Hexagonal TiCrIr6 from first principles

The starting structure is a calculated one from the Open Quantum Materials Database.

The geometry is from r2SCAN (our DFT code, 500 eV cutoff) under symmetry constraints. Values from the hybrid HSE06 (our DFT code), PBEsol (our DFT code) and the machine-learned potential SevenNet-0 follow a separate relaxation.

Computing times, on virtual CPUs of a shared AMD EPYC server
Method | k-points | One run
r2SCAN (our DFT code) | 8×8×9 | 86 s on 1 CPU
r2SCAN (VASP) | 8×8×9 | not given
PBEsol (our DFT code) | 8×8×9 | 48 s on 1 CPU
TPSS (VASP) | 8×8×9 | not given
OFR2 (VASP) | 8×8×9 | not given
HSE06 (our DFT code) | 7×7×7 | 2.5 min on 6 CPUs
SevenNet-0 | n/a | under 1 s on 1 CPU
One run is the wall time to compute the 8-atom cell from scratch, at fixed geometry with those k-points, plus any analysis of its bands, orbitals and charges, which differs between methods.

The properties listed below are for a state with no moment on Cr. HSE06 tends to make a metal's bands too wide and its moments too large, so a GGA is often nearer to measurement. The density of states is a broadened average over interpolated bands, and can be 20% or more from the value at the Fermi level itself.

The crystal is hexagonal (P-6m2). Its primitive cell in extended XYZ format, in Å:
8
Lattice="5.4341 0 0 -2.717 4.706 0 0 0 4.3422" pbc="T T T"
Ti 0 0 0
Cr 0 3.137 2.171
Ir 1.332 2.368 0
Ir -1.332 2.368 0
Ir 0 4.675 0
Ir 4.058 0.795 2.171
Ir 1.376 0.795 2.171
Ir 2.717 3.117 2.171

Property | r2SCAN | HSE06 | PBEsol | SevenNet-0
Formation energy (eV/atom) | −0.460 | −0.391 | −0.467 | −0.480
Volume per atom (Å³) | 13.88 | 13.66 | 13.71 | 14.26
Bulk modulus (GPa) | 337 | 358 | 345 | 285
Density of states at E_F (states/eV per atom) | 0.50 | 0.40 | 0.52 | n/a
Shear modulus (GPa) | 192 | 202 | 200 | 66
Debye temperature from elasticity (K) | 441 | 451 | 448 | 264
Highest phonon at Γ (cm⁻¹) | n/a | 275 | 275 | 221

It has no band gap in r2SCAN, and the states at the Fermi level are mainly Ir d and Cr d. It has none in HSE06 either.

At 0 K, PBEsol finds no imaginary vibration at the zone centre.